Relaxed structures: Ba2ZrTaO6

In Ba2ZrTaO6, every Ba atom was replaced by Ca, Sr or Pb. Each began in the structure of Ba2ZrTaO6, and the atoms and the lattice relaxed within its symmetry.

Ba2ZrTaO6 (P4/mmm), relaxed in r2SCAN (VASP):
{"group": "P4/mmm", "cell": {"a": 5.872, "c": 4.15}, "sites": [["Ba", "2f", 0, 0.5, 0], ["O", "1a", 0, 0, 0], ["O", "1c", 0.5, 0.5, 0], ["O", "4k", 0.2566, 0.2566, 0.5], ["Ta", "1d", 0.5, 0.5, 0.5], ["Zr", "1b", 0, 0, 0.5]]}

Ba2ZrTaO6 (P4/mmm), relaxed in PBEsol (VASP):
{"group": "P4/mmm", "cell": {"a": 5.839, "c": 4.126}, "sites": [["Ba", "2f", 0, 0.5, 0], ["O", "1a", 0, 0, 0], ["O", "1c", 0.5, 0.5, 0], ["O", "4k", 0.2563, 0.2563, 0.5], ["Ta", "1d", 0.5, 0.5, 0.5], ["Zr", "1b", 0, 0, 0.5]]}

Ca2ZrTaO6 (P4/mmm), unstable to distortion according to a learned potential, relaxed in r2SCAN (VASP):
{"group": "P4/mmm", "cell": {"a": 5.737, "c": 4.055}, "sites": [["Ca", "2f", 0, 0.5, 0], ["O", "1a", 0, 0, 0], ["O", "1c", 0.5, 0.5, 0], ["O", "4k", 0.2555, 0.2555, 0.5], ["Ta", "1d", 0.5, 0.5, 0.5], ["Zr", "1b", 0, 0, 0.5]]}

Ca2ZrTaO6 (P4/mmm), unstable to distortion according to a learned potential, relaxed in PBEsol (VASP):
{"group": "P4/mmm", "cell": {"a": 5.72, "c": 4.042}, "sites": [["Ca", "2f", 0, 0.5, 0], ["O", "1a", 0, 0, 0], ["O", "1c", 0.5, 0.5, 0], ["O", "4k", 0.2553, 0.2553, 0.5], ["Ta", "1d", 0.5, 0.5, 0.5], ["Zr", "1b", 0, 0, 0.5]]}

Sr2ZrTaO6 (P4/mmm), unstable to distortion according to a learned potential, relaxed in r2SCAN (VASP):
{"group": "P4/mmm", "cell": {"a": 5.791, "c": 4.093}, "sites": [["O", "1a", 0, 0, 0], ["O", "1c", 0.5, 0.5, 0], ["O", "4k", 0.2558, 0.2558, 0.5], ["Sr", "2f", 0, 0.5, 0], ["Ta", "1d", 0.5, 0.5, 0.5], ["Zr", "1b", 0, 0, 0.5]]}

Sr2ZrTaO6 (P4/mmm), unstable to distortion according to a learned potential, relaxed in PBEsol (VASP):
{"group": "P4/mmm", "cell": {"a": 5.769, "c": 4.076}, "sites": [["O", "1a", 0, 0, 0], ["O", "1c", 0.5, 0.5, 0], ["O", "4k", 0.2556, 0.2556, 0.5], ["Sr", "2f", 0, 0.5, 0], ["Ta", "1d", 0.5, 0.5, 0.5], ["Zr", "1b", 0, 0, 0.5]]}

Pb2ZrTaO6 (P4/mmm), relaxed in r2SCAN (VASP):
{"group": "P4/mmm", "cell": {"a": 5.821, "c": 4.108}, "sites": [["O", "1a", 0, 0, 0], ["O", "1c", 0.5, 0.5, 0], ["O", "4k", 0.2573, 0.2573, 0.5], ["Pb", "2f", 0, 0.5, 0], ["Ta", "1d", 0.5, 0.5, 0.5], ["Zr", "1b", 0, 0, 0.5]]}

Pb2ZrTaO6 (P4/mmm), relaxed in PBEsol (VASP):
{"group": "P4/mmm", "cell": {"a": 5.797, "c": 4.09}, "sites": [["O", "1a", 0, 0, 0], ["O", "1c", 0.5, 0.5, 0], ["O", "4k", 0.257, 0.257, 0.5], ["Pb", "2f", 0, 0.5, 0], ["Ta", "1d", 0.5, 0.5, 0.5], ["Zr", "1b", 0, 0, 0.5]]}

Pb2ZrTaO6 (P4/mmm), held on the lattice of Ba2ZrTaO6, relaxed in r2SCAN (VASP):
{"group": "P4/mmm", "cell": {"a": 5.872, "c": 4.15}, "sites": [["O", "1a", 0, 0, 0], ["O", "1c", 0.5, 0.5, 0], ["O", "4k", 0.2578, 0.2578, 0.5], ["Pb", "2f", 0, 0.5, 0], ["Ta", "1d", 0.5, 0.5, 0.5], ["Zr", "1b", 0, 0, 0.5]]}

Pb2ZrTaO6 (P4/mmm), held on the lattice of Ba2ZrTaO6, relaxed in PBEsol (VASP):
{"group": "P4/mmm", "cell": {"a": 5.839, "c": 4.126}, "sites": [["O", "1a", 0, 0, 0], ["O", "1c", 0.5, 0.5, 0], ["O", "4k", 0.2573, 0.2573, 0.5], ["Pb", "2f", 0, 0.5, 0], ["Ta", "1d", 0.5, 0.5, 0.5], ["Zr", "1b", 0, 0, 0.5]]}
